Relaxed structures from a DFT study of interstitial As in In2O3 (Ia-3)

They can include metastable forms and reference structures, such as a clean host or a free molecule. Learned potentials proposed many of the starting structures, and made any amorphous part.

A periodic cell (AsIn32O48, charge -3), relaxed in r2SCAN:
81
Lattice="0 0 -10.1568 0 10.1568 0 10.1568 0 0" pbc="T T T"
In 7.631 2.205 -10.155
In 2.57 2.886 -10.154
In 5.089 5.086 -10.151
In 5.141 10.141 -10.133
O 8.801 8.789 -9.333
O 3.745 1.363 -9.233
O 6.517 3.751 -9.19
O 1.468 6.392 -9.248
O 1.535 9.274 -8.988
O 9.205 1.498 -8.911
O 8.801 5.949 -8.856
O 0.984 3.657 -8.842
O 6.066 6.528 -8.821
O 4.199 8.705 -8.844
O 6.49 0.934 -8.714
O 3.761 4.108 -8.728
In 0.005 7.479 -8.111
In 5.144 2.534 -7.974
In 2.991 10.153 -7.712
In 2.208 5.051 -7.619
In 7.265 5.16 -7.608
In 8.061 10.057 -7.6
In 10.07 2.595 -7.313
In 5.105 7.651 -7.255
O 1.44 1.125 -6.771
O 8.71 7.968 -6.67
As 0.328 9.54 -6.636
O 8.784 4.201 -6.521
O 3.698 6.107 -6.542
O 0.972 6.411 -6.475
O 6.399 9.258 -6.469
O 4.146 1.455 -6.44
O 5.995 3.715 -6.434
O 1.387 3.723 -6.054
O 3.671 8.869 -6.071
O 8.593 1.525 -6.026
O 6.389 6.397 -6.008
In 2.442 7.384 -5.153
In 5.09 0.042 -5.087
In 2.55 2.204 -5.147
In 7.523 2.999 -5.074
In 4.972 5.103 -5.101
In 10.13 5.1 -5.102
In 7.525 7.874 -5.013
In 9.769 0.341 -4.512
O 6.503 1.371 -4.064
O 3.617 3.748 -4.123
O 8.71 6.382 -4.07
O 1.502 8.803 -3.908
O 4.05 6.546 -3.769
O 3.744 1 -3.675
O 1.052 1.563 -3.697
O 9.164 3.653 -3.748
O 1.32 6.032 -3.697
O 5.988 8.753 -3.733
O 6.354 4.16 -3.645
O 8.688 9.061 -3.493
In 5.057 2.56 -2.874
In 0.045 7.588 -2.86
In 2.869 5.108 -2.578
In 2.256 0.01 -2.507
In 7.19 0.015 -2.485
In 7.946 5.077 -2.543
In 0.012 2.614 -2.169
In 5.06 7.607 -2.224
O 8.842 0.988 -1.516
O 1.362 4.136 -1.437
O 6.412 6.053 -1.437
O 9.21 6.477 -1.361
O 3.797 9.207 -1.428
O 6.04 1.455 -1.308
O 4.105 3.679 -1.349
O 0.968 8.726 -1.336
O 1.454 1.379 -0.994
O 8.717 3.744 -0.991
O 3.671 6.412 -0.992
O 6.5 8.8 -0.973
In 2.581 7.957 -0.061
In 0.031 0.027 -0.036
In 0.019 5.052 -0.04
In 7.637 7.263 -0.042

A periodic cell (AsIn32O48, charge +1), relaxed in r2SCAN:
81
Lattice="0 0 -10.1568 0 10.1568 0 10.1568 0 0" pbc="T T T"
In 7.509 2.143 -10.118
In 2.648 2.903 -10.127
In 0.029 5.178 -10.134
In 0.004 9.994 -10.088
O 3.685 1.333 -9.171
O 6.47 3.72 -9.198
O 1.457 6.43 -9.171
O 8.711 8.741 -9.161
O 9.244 1.447 -8.898
O 0.977 3.646 -8.862
O 6.04 6.494 -8.848
O 4.108 8.719 -8.831
O 6.379 0.93 -8.736
O 3.764 4.132 -8.732
O 8.815 6.043 -8.745
O 1.349 9.133 -8.674
In 5.078 2.535 -7.982
In 10.155 7.571 -7.96
In 7.26 5.082 -7.668
In 7.905 10.095 -7.694
In 2.236 5.093 -7.63
In 2.904 10.138 -7.624
In 0.002 2.536 -7.328
In 5.075 7.603 -7.297
O 8.811 4.112 -6.572
O 1.367 0.983 -6.478
O 4.18 1.388 -6.453
O 5.994 3.693 -6.471
O 3.751 6.062 -6.499
O 9.129 8.641 -6.461
O 6.414 9.143 -6.517
O 1.018 6.547 -6.427
O 8.636 1.316 -6.264
O 1.445 3.746 -6.107
O 6.523 6.403 -6.078
O 3.663 8.817 -6.056
In 7.524 2.861 -5.266
In 10.104 10.039 -5.282
In 2.705 2.259 -5.197
In 0.028 5.141 -5.189
In 5.113 5.124 -5.077
In 2.568 7.312 -5.064
In 7.596 7.916 -5.072
In 5.125 10.12 -5.09
O 6.576 1.323 -4.136
O 3.749 3.767 -4.145
O 8.756 6.373 -4.124
O 1.422 8.937 -4.124
O 9.262 3.648 -3.948
O 3.831 0.938 -3.693
As 9.861 1.938 -3.666
O 6.509 4.085 -3.712
O 1.352 6.07 -3.679
O 4.109 6.507 -3.741
O 6.066 8.703 -3.736
O 8.82 9.144 -3.685
O 1.498 1.969 -3.498
In 5.126 2.535 -2.921
In 0.019 7.63 -2.901
In 2.869 5.037 -2.573
In 7.988 5.066 -2.559
In 2.28 0.047 -2.529
In 7.28 10.115 -2.53
In 5.076 7.595 -2.203
O 6.43 6.019 -1.464
O 6.019 1.399 -1.371
O 4.133 3.644 -1.377
O 9.197 6.511 -1.365
O 1.011 8.72 -1.364
O 3.75 9.167 -1.437
In 10.146 2.478 -1.331
O 1.365 4.143 -1.322
O 8.687 0.749 -1.163
O 3.646 6.392 -0.993
O 6.479 8.778 -0.971
O 8.625 3.813 -0.865
O 1.54 1.211 -0.776
In 5.086 5.078 -0.037
In 7.599 7.248 -0.029
In 2.569 7.943 -0.011
In 5.066 10.129 -0.022

A periodic cell (AsIn32O48, charge +3), relaxed in r2SCAN:
81
Lattice="0 0 -10.1568 0 10.1568 0 10.1568 0 0" pbc="T T T"
In 5.123 0.002 -10.155
In 2.677 3.041 -10.156
In 5.091 5.111 -10.151
In 7.545 7.182 -10.15
O 3.733 1.381 -9.229
O 6.515 3.764 -9.198
O 1.397 6.548 -9.154
As 1.074 1.074 -9.086
O 8.648 8.728 -9.148
O 9.429 1.26 -8.937
O 1.224 9.427 -8.901
O 6.549 1.008 -8.766
O 0.934 3.731 -8.782
O 6.016 6.511 -8.803
O 4.057 8.771 -8.781
O 3.758 4.163 -8.699
O 8.794 6.021 -8.735
In 5.131 2.569 -7.956
In 10.079 7.559 -7.908
In 2.206 5.13 -7.593
In 7.261 5.091 -7.599
In 7.968 10.146 -7.585
In 3.043 0.007 -7.485
In 5.087 7.611 -7.254
In 0.007 2.678 -7.12
O 8.811 4.164 -6.466
O 3.745 6.062 -6.491
O 6.421 9.198 -6.513
O 1.382 0.934 -6.429
O 4.164 1.464 -6.404
O 6.063 3.672 -6.419
O 0.965 6.514 -6.399
O 9.193 8.754 -6.412
O 8.771 1.382 -6.105
O 1.464 3.757 -5.999
O 6.508 6.43 -6.045
O 3.697 8.811 -5.999
In 5.111 0.011 -5.071
In 7.611 2.909 -5.077
In 0.013 5.091 -5.051
In 5.09 5.09 -5.073
In 2.565 7.26 -5.072
In 7.61 7.956 -5.074
In 0.003 0.007 -5.04
In 2.57 2.206 -5.031
O 6.512 1.36 -4.147
O 3.673 3.744 -4.1
O 8.722 6.412 -4.122
O 1.429 8.794 -4.141
O 6.041 8.722 -3.75
O 9.199 3.65 -3.742
O 6.431 4.118 -3.656
O 1.361 6.016 -3.652
O 4.118 6.507 -3.733
O 3.764 0.965 -3.647
O 1.009 1.395 -3.613
O 8.83 9.194 -3.61
In 0.014 7.544 -2.98
In 5.092 2.564 -2.902
In 7.183 0.013 -2.619
In 2.909 5.086 -2.553
In 7.957 5.089 -2.554
In 2.256 10.079 -2.603
In 10.147 2.577 -2.195
In 5.09 7.609 -2.206
O 8.73 1.014 -1.514
O 6.021 1.428 -1.369
O 4.164 3.696 -1.352
O 1.382 4.057 -1.392
O 6.413 6.04 -1.441
O 1.015 8.649 -1.434
O 3.751 9.191 -1.408
O 9.196 6.552 -1.333
O 8.755 3.75 -0.971
O 3.65 6.42 -0.965
O 6.554 8.83 -0.968
O 1.264 1.226 -0.731
In 9.628 9.627 -0.534
In 7.559 2.255 -0.084
In 0.008 5.121 -0.004
In 2.577 7.966 -0.017

A periodic cell (AsIn32O48, charge +5), relaxed in r2SCAN:
81
Lattice="0 0 -10.1568 0 10.1568 0 10.1568 0 0" pbc="T T T"
In 7.646 2.182 -10.092
In 5.06 5.094 -10.067
In 10.031 5.072 -10.143
In 7.589 7.24 -10.144
In 2.549 7.904 -10.103
In 5.121 10.08 -10.106
In 2.516 2.736 -9.856
O 1.368 6.367 -9.268
O 6.462 3.718 -9.197
O 8.7 8.786 -9.207
O 3.686 1.242 -9.067
O 9.234 1.379 -8.872
O 0.902 3.64 -8.94
O 6.021 6.503 -8.809
O 4.09 8.677 -8.793
O 1.325 9.171 -8.767
O 6.435 0.955 -8.705
O 3.724 4.076 -8.723
O 8.772 6.034 -8.734
In 10.107 7.603 -7.998
In 5.123 2.495 -7.935
In 2.17 5.148 -7.68
In 7.227 5.094 -7.625
In 2.86 10.063 -7.585
In 7.962 10.119 -7.639
In 10.067 2.559 -7.332
In 5.082 7.614 -7.263
O 8.754 4.1 -6.561
O 1.308 0.979 -6.542
O 3.707 6.04 -6.499
O 0.941 6.534 -6.47
O 9.167 8.711 -6.453
O 6.416 9.18 -6.527
O 5.955 3.675 -6.394
O 4.13 1.413 -6.328
O 1.347 3.813 -6.2
O 8.729 1.338 -6.067
O 6.491 6.428 -6.058
O 3.663 8.843 -5.994
In 2.517 2.319 -5.414
In 7.545 2.871 -5.175
In 10.068 5.13 -5.158
In 2.484 7.302 -5.16
In 10.13 10.12 -5.193
In 5.082 5.168 -5.098
In 7.601 7.974 -5.119
In 5.154 10.14 -5.117
O 1.403 8.909 -4.167
O 6.501 1.319 -4.103
O 8.665 6.445 -4.128
O 3.22 3.643 -3.85
O 9.025 3.698 -3.838
O 4.064 6.512 -3.761
O 1.221 1.829 -3.683
O 6.289 4.142 -3.667
O 1.23 6.168 -3.724
O 6.027 8.737 -3.744
O 8.832 9.244 -3.702
O 3.642 1.221 -3.249
In 10.052 7.653 -2.901
In 5.375 2.527 -2.763
As 2.519 2.515 -2.556
In 7.897 5.133 -2.584
In 2.724 5.377 -2.557
In 2.313 9.817 -2.554
In 7.293 10.078 -2.522
In 9.819 2.528 -2.348
In 5.138 7.555 -2.208
O 1.397 3.812 -1.857
O 8.903 0.914 -1.444
O 3.81 3.213 -1.431
O 6.356 5.967 -1.405
O 9.16 6.473 -1.363
O 3.804 9.033 -1.38
O 1.818 1.393 -1.26
O 6.164 1.357 -1.27
O 0.97 8.692 -1.347
O 8.69 3.735 -1.006
O 6.526 8.767 -0.98
O 3.627 6.293 -0.942
In 10.11 10.044 -0.015

A periodic cell (AsIn32O48, charge +3), relaxed in r2SCAN:
81
Lattice="0 0 -10.1568 0 10.1568 0 10.1568 0 0" pbc="T T T"
In 2.623 8.082 -10.145
O 3.648 1.339 -9.211
O 6.397 3.716 -9.244
O 8.766 8.698 -9.158
As 9.104 4.053 -9.128
O 1.509 6.536 -9.14
O 0.727 3.854 -8.961
O 8.938 5.838 -8.919
O 9.223 1.353 -8.788
O 3.59 4.089 -8.784
O 6.102 6.485 -8.801
O 4.163 8.749 -8.814
O 6.409 0.942 -8.71
O 1.368 9.249 -8.74
In 5.028 2.536 -7.971
In 0.084 7.707 -7.913
In 2.901 0.017 -7.607
In 2.191 5.116 -7.595
In 7.953 10.134 -7.606
In 7.132 5.089 -7.509
In 5.078 7.646 -7.266
In 10.139 2.438 -7.148
O 1.346 0.949 -6.483
O 3.737 6.068 -6.527
O 6.413 9.2 -6.504
O 4.095 1.435 -6.431
O 5.994 3.641 -6.427
O 8.769 4.166 -6.421
O 0.963 6.508 -6.411
O 9.192 8.753 -6.408
O 1.38 3.729 -6.124
O 3.648 8.832 -6.057
O 8.691 1.355 -6.012
O 6.467 6.452 -6.02
In 5.066 0.016 -5.086
In 10.143 0.03 -5.068
In 2.541 2.197 -5.096
In 5.051 5.093 -5.099
In 2.545 7.31 -5.086
In 7.588 8.008 -5.086
In 7.586 2.9 -5.047
In 10.152 5.097 -5.043
O 3.644 3.745 -4.183
O 8.72 6.474 -4.16
O 6.484 1.362 -4.113
O 1.434 8.855 -4.128
O 0.962 1.458 -3.754
O 4.111 6.54 -3.767
O 3.726 0.987 -3.667
O 6.39 4.14 -3.667
O 6.039 8.755 -3.745
O 8.797 9.27 -3.66
O 9.14 3.715 -3.611
O 1.314 6.069 -3.604
In 10.127 7.728 -2.995
In 5.066 2.539 -2.92
In 2.204 0.014 -2.563
In 7.248 0.026 -2.559
In 2.973 5.077 -2.643
In 7.895 5.189 -2.619
In 0.011 2.527 -2.21
In 5.067 7.651 -2.224
O 1.429 4.076 -1.526
O 3.749 9.215 -1.453
O 8.78 1.058 -1.396
O 5.998 1.412 -1.367
O 4.139 3.669 -1.387
O 6.391 6.068 -1.422
O 9.125 6.614 -1.448
O 0.961 8.678 -1.329
O 1.403 1.341 -0.984
O 3.577 6.418 -0.982
O 6.51 8.841 -0.98
O 8.907 3.9 -0.753
In 0.588 5.697 -0.602
In 2.601 2.843 -0.103
In 7.484 2.079 -0.002
In 5.02 5.104 -0.01
In 7.577 7.295 -0.029
In 10.147 10.129 -0.016
In 5.081 10.155 -0.005

A periodic cell (AsIn64O96, charge +3), relaxed in r2SCAN:
161
Lattice="-10.1568 -10.1568 0 -10.1568 0 -10.1568 0 -10.1568 -10.1568" pbc="T T T"
In -15.226 -15.223 -20.306
As -19.26 -19.261 -19.258
O -11.678 -11.604 -19.303
O -16.563 -16.177 -18.858
O -14.29 -13.835 -18.948
In -13.045 -15.253 -17.748
In -12.361 -10.183 -17.746
In -15.235 -12.692 -17.418
In -10.162 -7.495 -17.286
O -16.564 -14.263 -16.654
O -13.886 -11.126 -16.655
O -16.176 -18.858 -16.562
O -14.263 -16.655 -16.563
O -11.115 -11.566 -16.591
O -8.785 -9.237 -16.628
O -11.555 -8.786 -16.281
O -18.858 -16.563 -16.175
O -13.802 -13.886 -16.198
In -17.748 -13.045 -15.253
In -15.223 -20.307 -15.225
In -12.691 -17.419 -15.234
In -20.307 -15.226 -15.222
In -15.225 -15.225 -15.224
In -10.153 -15.236 -15.218
In -12.701 -12.357 -15.212
In -15.219 -10.153 -15.235
In -10.145 -10.161 -15.207
In -7.604 -7.957 -15.195
O -13.835 -18.949 -14.289
O -16.655 -16.564 -14.262
O -11.568 -13.883 -14.258
O -8.722 -11.502 -14.251
O -13.781 -8.818 -14.28
O -11.125 -16.656 -13.886
O -16.199 -13.803 -13.885
O -14.259 -11.568 -13.882
O -9.186 -8.727 -13.886
O -11.118 -6.512 -13.903
O -13.886 -16.199 -13.802
O -18.949 -14.29 -13.834
O -8.819 -14.28 -13.78
O -11.491 -11.117 -13.818
O -6.413 -9.191 -13.804
In -15.253 -17.748 -13.045
In -10.147 -12.687 -13.021
In -2.993 -10.151 -12.78
In -17.419 -15.235 -12.691
In -12.356 -15.213 -12.7
In -7.95 -10.154 -12.676
In -13.022 -10.147 -12.686
In -12.353 -5.091 -12.7
In -10.183 -17.747 -12.36
In -15.213 -12.701 -12.356
In -5.091 -12.701 -12.353
In -10.144 -7.608 -12.341
O -11.603 -19.304 -11.676
O -8.786 -16.281 -11.555
O -13.883 -14.259 -11.567
O -19.305 -11.676 -11.603
O -16.591 -11.116 -11.565
O -6.394 -11.13 -11.573
O -11.484 -9.177 -11.57
O -8.808 -6.023 -11.569
O -11.118 -13.819 -11.491
O -9.176 -11.571 -11.483
O -14.253 -8.722 -11.501
O -4.154 -8.74 -11.515
O -6.039 -6.489 -11.488
O -11.129 -3.595 -11.491
O -11.566 -16.592 -11.115
O -16.655 -13.887 -11.125
O -6.512 -13.904 -11.117
O -13.819 -11.492 -11.117
O -3.595 -11.492 -11.128
O -8.714 -8.8 -11.112
O -11.573 -6.394 -11.13
In -7.496 -17.287 -10.162
In -15.236 -15.219 -10.152
In -17.747 -12.361 -10.182
In -15.208 -10.145 -10.16
In -12.677 -7.95 -10.153
In -2.621 -7.911 -10.238
In -10.144 -5.061 -10.166
In -12.781 -2.993 -10.15
In -10.161 -15.208 -10.144
In -12.687 -13.022 -10.146
In -7.608 -12.342 -10.144
In -5.061 -10.167 -10.143
In -10.142 -10.142 -10.141
In -7.602 -7.265 -10.143
O -8.727 -13.887 -9.185
O -11.571 -11.484 -9.176
O -16.628 -8.785 -9.236
O -6.453 -8.804 -9.172
O -13.805 -6.413 -9.191
O -3.65 -6.402 -9.189
O -8.763 -3.614 -9.151
O -0.745 -8.927 -8.952
O -8.953 -0.747 -8.925
O -9.236 -16.629 -8.784
O -14.281 -13.781 -8.818
O -16.282 -11.556 -8.785
O -6.022 -11.57 -8.808
O -3.614 -9.152 -8.763
O -11.113 -8.715 -8.799
O -9.173 -6.453 -8.803
O -11.502 -14.252 -8.721
O -8.799 -11.113 -8.713
O -13.887 -9.185 -8.726
O -6.414 -6.025 -8.723
O -11.516 -4.153 -8.739
In -15.195 -7.604 -7.956
In -10.154 -12.677 -7.949
In -5.07 -7.599 -7.95
In -10.239 -2.621 -7.911
In -7.957 -15.196 -7.604
In -12.341 -10.145 -7.608
In -7.264 -10.144 -7.601
In -7.951 -5.07 -7.599
In -2.893 -5.046 -7.62
In -17.286 -10.163 -7.495
In -10.144 -7.602 -7.264
In -5.075 -2.552 -7.26
O -13.904 -11.118 -6.511
O -8.804 -9.173 -6.452
O -11.488 -6.04 -6.488
O -1.358 -6.003 -6.477
O -6.429 -4.097 -6.487
O -9.192 -13.805 -6.412
O -11.129 -11.574 -6.393
O -6.025 -8.724 -6.413
O -4.097 -6.487 -6.427
O -9.19 -3.65 -6.401
O -6.489 -11.489 -6.039
O -11.57 -8.809 -6.022
O -8.724 -6.414 -6.024
O -3.659 -3.735 -6.044
O -6.477 -1.359 -6.002
In -12.701 -12.353 -5.091
In -10.167 -10.144 -5.061
In -7.599 -7.951 -5.069
In -2.552 -7.261 -5.074
In -5.077 -5.077 -5.077
In -7.621 -2.893 -5.045
O -8.74 -11.516 -4.153
O -6.487 -6.428 -4.096
O -1.447 -3.757 -4.126
O -4.127 -1.447 -3.756
O -3.734 -6.045 -3.658
O -6.045 -3.659 -3.734
O -11.492 -11.129 -3.595
O -6.402 -9.189 -3.648
O -9.152 -8.764 -3.613
In -10.151 -12.78 -2.992
In -5.046 -7.621 -2.893
In -7.912 -10.239 -2.62
In -7.261 -5.075 -2.551
O -6.002 -6.477 -1.357
O -3.757 -4.127 -1.446
O -8.924 -8.951 -0.744
In -0.553 -0.552 -0.551

A periodic cell (AsIn64O96, charge +5), relaxed in r2SCAN:
161
Lattice="-10.1568 -10.1568 0 -10.1568 0 -10.1568 0 -10.1568 -10.1568" pbc="T T T"
O -11.567 -11.504 -19.355
O -14.278 -13.825 -18.966
O -16.576 -16.226 -18.869
In -13.06 -15.227 -17.769
In -12.343 -10.178 -17.776
In -10.207 -7.575 -17.483
In -15.213 -12.694 -17.421
O -8.822 -9.183 -16.669
O -16.586 -14.285 -16.622
O -11.13 -11.604 -16.593
O -13.888 -11.114 -16.646
O -16.153 -18.888 -16.491
O -14.321 -16.649 -16.526
O -18.936 -16.494 -16.287
O -13.787 -13.876 -16.208
O -11.544 -8.805 -16.184
In -17.767 -17.997 -15.557
In -12.691 -17.428 -15.279
In -17.817 -12.988 -15.284
In -10.171 -10.201 -15.332
In -10.17 -15.223 -15.248
In -15.189 -15.137 -15.249
In -12.691 -12.332 -15.243
In -15.227 -10.145 -15.213
O -13.801 -18.981 -14.26
O -11.608 -13.883 -14.268
O -8.729 -11.415 -14.315
O -13.791 -8.815 -14.243
O -17.057 -16.663 -13.985
O -11.209 -6.456 -13.975
O -11.186 -16.648 -13.916
O -19.053 -14.183 -13.855
O -16.208 -13.803 -13.9
O -14.24 -11.596 -13.891
O -13.976 -16.155 -13.807
O -8.837 -14.205 -13.823
O -11.449 -11.071 -13.82
O -8.907 -8.328 -13.813
O -6.5 -8.914 -13.405
In -10.201 -12.701 -13.043
In -14.912 -17.77 -12.919
In -12.345 -15.221 -12.691
In -17.549 -14.917 -12.69
In -7.839 -10.483 -12.7
In -13.044 -10.172 -12.698
In -2.829 -10.21 -12.651
As -7.616 -7.623 -12.695
In -12.404 -5.028 -12.738
In -10.477 -7.624 -12.471
In -10.154 -17.773 -12.374
In -5.038 -12.756 -12.353
In -15.188 -12.692 -12.347
O -8.731 -6.331 -11.984
O -11.462 -19.346 -11.583
O -8.834 -16.209 -11.607
O -13.941 -14.321 -11.569
O -16.554 -11.189 -11.568
O -11.413 -9.237 -11.583
O -6.326 -6.913 -11.578
O -11.15 -13.797 -11.499
O -19.323 -11.6 -11.497
O -9.181 -11.593 -11.488
O -6.336 -11.214 -11.531
O -14.204 -8.745 -11.474
O -11.107 -3.69 -11.506
O -4.023 -8.781 -11.415
O -8.33 -8.738 -11.405
O -11.599 -16.577 -11.146
O -16.662 -13.981 -11.075
O -6.505 -13.932 -11.124
O -13.782 -11.508 -11.122
O -3.628 -11.528 -11.121
O -11.59 -6.412 -11.13
In -7.616 -17.453 -10.157
In -10.163 -15.246 -10.177
In -20.291 -10.165 -10.167
In -12.698 -13.06 -10.148
In -7.572 -12.407 -10.103
In -17.778 -12.348 -10.141
In -10.199 -10.255 -10.142
In -15.222 -10.17 -10.143
In -5.015 -10.219 -10.093
In -12.7 -7.966 -10.11
In -2.481 -7.96 -10.117
In -15.246 -5.101 -10.148
In -10.256 -5.063 -10.11
In -5.062 -5.033 -10.057
In -12.699 -2.891 -10.133
In -7.623 -7.395 -9.835
O -8.758 -13.886 -9.199
O -11.602 -11.516 -9.181
O -13.794 -6.421 -9.161
O -3.689 -6.43 -9.206
O -8.743 -3.786 -9.241
O -6.455 -8.898 -9.101
O -16.645 -8.838 -9.125
O -11.069 -8.744 -8.864
O -9.238 -6.506 -8.901
O -9.188 -16.661 -8.85
O -14.258 -13.787 -8.797
O -16.2 -11.611 -8.805
O -6.042 -11.608 -8.786
O -8.803 -11.108 -8.767
O -0.954 -8.761 -8.807
O -11.502 -14.277 -8.744
O -13.883 -9.19 -8.703
O -3.708 -9.191 -8.705
O -6.411 -6.054 -8.723
O -11.516 -4.103 -8.706
O -8.813 -0.996 -8.717
In -10.177 -12.698 -7.968
In -15.219 -7.614 -7.965
In -10.165 -2.543 -7.98
In -5.026 -7.661 -7.907
In -7.96 -15.196 -7.673
In -17.425 -10.204 -7.622
In -12.331 -10.166 -7.621
In -7.274 -10.197 -7.558
In -2.889 -5.057 -7.614
In -7.965 -5.034 -7.613
In -10.171 -7.623 -7.267
In -5.069 -2.536 -7.253
O -13.876 -11.133 -6.525
O -8.816 -9.168 -6.52
O -11.509 -6.047 -6.53
O -1.368 -6.044 -6.528
O -6.42 -4.085 -6.518
O -9.191 -13.784 -6.445
O -11.114 -11.569 -6.424
O -6.046 -8.731 -6.383
O -4.121 -6.476 -6.427
O -9.19 -3.626 -6.43
O -11.597 -8.816 -6.072
O -8.746 -6.398 -6.109
O -6.475 -11.507 -6.032
O -3.667 -3.733 -6.035
O -6.491 -1.295 -5.992
In -10.218 -15.173 -5.139
In -12.693 -12.345 -5.099
In -15.137 -10.173 -5.121
In -10.146 -10.137 -5.084
In -7.619 -7.939 -5.075
In -2.596 -7.275 -5.117
In -5.099 -5.072 -5.067
In -7.613 -2.891 -5.093
O -8.729 -11.463 -4.109
O -6.528 -6.402 -4.105
O -1.45 -3.709 -4.112
O -9.184 -8.706 -3.755
O -11.506 -11.114 -3.68
O -3.771 -6.046 -3.651
O -6.068 -3.637 -3.737
O -4.128 -1.39 -3.726
O -6.401 -9.183 -3.626
In -10.196 -12.639 -2.88
In -5.079 -7.619 -2.86
In -7.939 -10.155 -2.537
In -7.296 -5.082 -2.541
O -3.729 -4.125 -1.395
O -6.052 -6.53 -1.322
O -8.706 -8.834 -0.973

A periodic cell (AsIn64O96, charge +4, atomic moments summing to 0.9 μB), relaxed in r2SCAN:
161
Lattice="-10.1568 -10.1568 0 -10.1568 0 -10.1568 0 -10.1568 -10.1568" pbc="T T T"
O -11.655 -11.602 -19.297
As -19.25 -19.25 -19.25
O -14.289 -13.838 -18.951
O -16.57 -16.189 -18.873
In -13.054 -15.265 -17.75
In -12.364 -10.192 -17.742
In -15.241 -12.699 -17.424
In -10.213 -7.481 -17.261
O -8.812 -9.225 -16.759
O -16.565 -14.276 -16.663
O -13.89 -11.136 -16.661
O -16.189 -18.873 -16.569
O -14.276 -16.663 -16.565
O -11.115 -11.57 -16.593
O -11.574 -8.792 -16.273
O -18.873 -16.569 -16.189
O -13.806 -13.892 -16.204
In -17.75 -13.054 -15.265
In -12.699 -17.424 -15.24
In -15.225 -15.225 -15.225
In -10.158 -15.248 -15.221
In -12.709 -12.365 -15.211
In -10.156 -10.168 -15.227
In -7.602 -7.952 -15.218
O -13.838 -18.951 -14.289
O -16.663 -16.565 -14.276
O -11.572 -13.889 -14.264
O -8.731 -11.498 -14.277
O -13.788 -8.826 -14.278
O -11.136 -16.661 -13.89
O -16.204 -13.806 -13.893
O -14.265 -11.572 -13.889
O -9.188 -8.729 -13.941
O -11.12 -6.515 -13.91
O -13.892 -16.204 -13.805
O -18.951 -14.289 -13.838
O -8.827 -14.278 -13.788
O -11.497 -11.121 -13.827
O -6.425 -9.191 -13.821
In -15.265 -17.75 -13.054
In -10.156 -12.69 -13.029
In -2.993 -10.15 -12.779
In -17.424 -15.241 -12.699
In -12.365 -15.211 -12.709
In -13.03 -10.156 -12.69
In -7.951 -10.165 -12.694
In -12.358 -5.091 -12.701
In -10.192 -17.743 -12.363
In -15.211 -12.71 -12.365
In -5.091 -12.701 -12.358
In -10.152 -7.615 -12.359
O -11.603 -19.297 -11.654
O -8.792 -16.273 -11.574
O -13.89 -14.265 -11.572
O -19.298 -11.655 -11.602
O -16.593 -11.116 -11.571
O -6.395 -11.138 -11.583
O -11.495 -9.177 -11.58
O -8.817 -6.03 -11.581
O -11.121 -13.827 -11.497
O -9.177 -11.579 -11.495
O -14.277 -8.731 -11.498
O -4.168 -8.744 -11.523
O -6.049 -6.494 -11.496
O -11.123 -3.579 -11.485
O -11.57 -16.593 -11.115
O -16.661 -13.89 -11.136
O -6.515 -13.91 -11.121
O -13.827 -11.497 -11.121
O -3.579 -11.485 -11.123
O -8.725 -8.809 -11.14
O -11.583 -6.395 -11.138
In -2.65 -7.899 -10.258
In -7.482 -17.262 -10.213
In -10.168 -15.227 -10.156
In -5.062 -15.218 -10.156
In -12.691 -13.03 -10.156
In -17.743 -12.364 -10.192
In -7.615 -12.359 -10.152
In -15.227 -10.156 -10.168
In -10.153 -10.153 -10.153
In -12.694 -7.951 -10.165
In -7.61 -7.276 -10.155
In -10.149 -5.066 -10.176
In -5.092 -5.065 -10.158
In -5.066 -10.176 -10.148
In -12.78 -2.993 -10.149
O -8.729 -13.94 -9.187
O -11.58 -11.495 -9.177
O -16.758 -8.812 -9.224
O -6.457 -8.814 -9.181
O -13.821 -6.424 -9.191
O -3.665 -6.403 -9.191
O -8.776 -3.593 -9.153
O -0.691 -8.916 -8.902
O -8.903 -0.692 -8.916
O -9.225 -16.757 -8.812
O -14.279 -13.788 -8.827
O -16.273 -11.574 -8.792
O -6.03 -11.581 -8.817
O -3.593 -9.153 -8.775
O -11.14 -8.726 -8.809
O -9.182 -6.457 -8.814
O -11.499 -14.277 -8.73
O -8.809 -11.14 -8.724
O -13.941 -9.187 -8.729
O -6.424 -6.034 -8.734
O -11.524 -4.168 -8.744
In -10.165 -12.694 -7.951
In -15.218 -7.602 -7.951
In -5.08 -7.606 -7.955
In -10.258 -2.649 -7.899
In -7.952 -15.218 -7.602
In -12.36 -10.152 -7.615
In -7.276 -10.155 -7.61
In -7.956 -5.08 -7.606
In -2.908 -5.051 -7.625
In -17.261 -10.213 -7.482
In -10.155 -7.61 -7.276
In -5.066 -2.569 -7.262
O -13.91 -11.121 -6.515
O -8.814 -9.182 -6.457
O -11.496 -6.05 -6.494
O -1.378 -5.986 -6.465
O -6.431 -4.106 -6.497
O -9.192 -13.821 -6.424
O -11.138 -11.584 -6.394
O -6.034 -8.735 -6.424
O -4.106 -6.496 -6.43
O -9.192 -3.665 -6.403
O -6.494 -11.496 -6.049
O -11.581 -8.817 -6.03
O -8.734 -6.424 -6.034
O -3.658 -3.74 -6.044
O -6.466 -1.378 -5.986
In -12.701 -12.358 -5.091
In -5.065 -10.158 -5.091
In -10.177 -10.149 -5.066
In -7.606 -7.956 -5.079
In -2.569 -7.262 -5.066
In -5.082 -5.082 -5.082
In 0 -5.062 -5.06
In -7.625 -2.907 -5.051
In -5.061 0 -5.062
O -8.744 -11.524 -4.168
O -6.497 -6.43 -4.105
O -1.451 -3.756 -4.119
O -4.119 -1.45 -3.756
O -6.403 -9.192 -3.664
O -3.74 -6.045 -3.658
O -6.045 -3.659 -3.74
O -11.485 -11.123 -3.579
O -9.154 -8.776 -3.593
In -10.15 -12.779 -2.993
In -5.051 -7.625 -2.907
In -7.9 -10.259 -2.649
In -7.263 -5.066 -2.568
O -3.756 -4.119 -1.45
O -5.986 -6.466 -1.377
O -8.916 -8.902 -0.691
In -0.57 -0.57 -0.569
